Relaxed structures: TaNiAl2

Films of TaNiAl2 with (100) faces were cut to different thicknesses. Each has the bulk's composition, and bare surfaces. The in-plane lattice was held at the bulk's, and all atoms relaxed.

TaNiAl2 (I-4m2), relaxed in LDA (Quantum ESPRESSO):
{"group": "I-4m2", "cell": {"a": 3.742, "c": 7.985}, "sites": [["Al", "2b", 0, 0, 0.5], ["Al", "2d", 0, 0.5, 0.75], ["Ni", "2c", 0, 0.5, 0.25], ["Ta", "2a", 0, 0, 0]]}

The (100) surface of TaNiAl2 (I-4m2), 3.8 Å film, relaxed in LDA (Quantum ESPRESSO):
8
Lattice="3.7422 0 0 0 7.9849 0 0 0 14.8752" pbc="T T F"
Al 0 5.7 6.039
Al 1.871 0.556 6.5
Ta 1.871 3.655 6.722
Ni 0 2.066 7.285
Ni 1.871 6.059 7.59
Ta 0 7.647 8.153
Al 0 4.549 8.375
Al 1.871 1.708 8.836

The (100) surface of TaNiAl2 (I-4m2), 5.6 Å film, relaxed in LDA (Quantum ESPRESSO):
12
Lattice="3.7422 0 0 0 7.9849 0 0 0 16.7505" pbc="T T F"
Al 1.871 0.353 6.383
Ta 1.871 3.8 6.526
Al 0 5.888 6.569
Ni 0 1.981 6.664
Al 1.871 1.965 8.375
Al 0 3.937 8.375
Ni 1.871 6.022 8.375
Ta 0 7.948 8.375
Ni 0 1.981 10.087
Ta 1.871 3.8 10.225
Al 0 5.888 10.181
Al 1.871 0.353 10.367

The (100) surface of TaNiAl2 (I-4m2), 7.5 Å film, relaxed in LDA (Quantum ESPRESSO):
16
Lattice="3.7422 0 0 0 7.9849 0 0 0 18.6257" pbc="T T F"
Al 1.871 0.793 6.273
Al 0 5.799 6.459
Ta 1.871 3.784 6.584
Ni 0 2.208 6.871
Ta 0 7.904 8.053
Ni 1.871 5.632 8.288
Al 1.871 1.961 8.637
Al 0 3.858 8.592
Al 0 5.954 9.989
Al 1.871 7.851 10.033
Ni 0 1.64 10.338
Ta 1.871 3.912 10.573
Ni 1.871 6.2 11.755
Ta 0 7.777 12.042
Al 1.871 1.806 12.167
Al 0 4.786 12.353
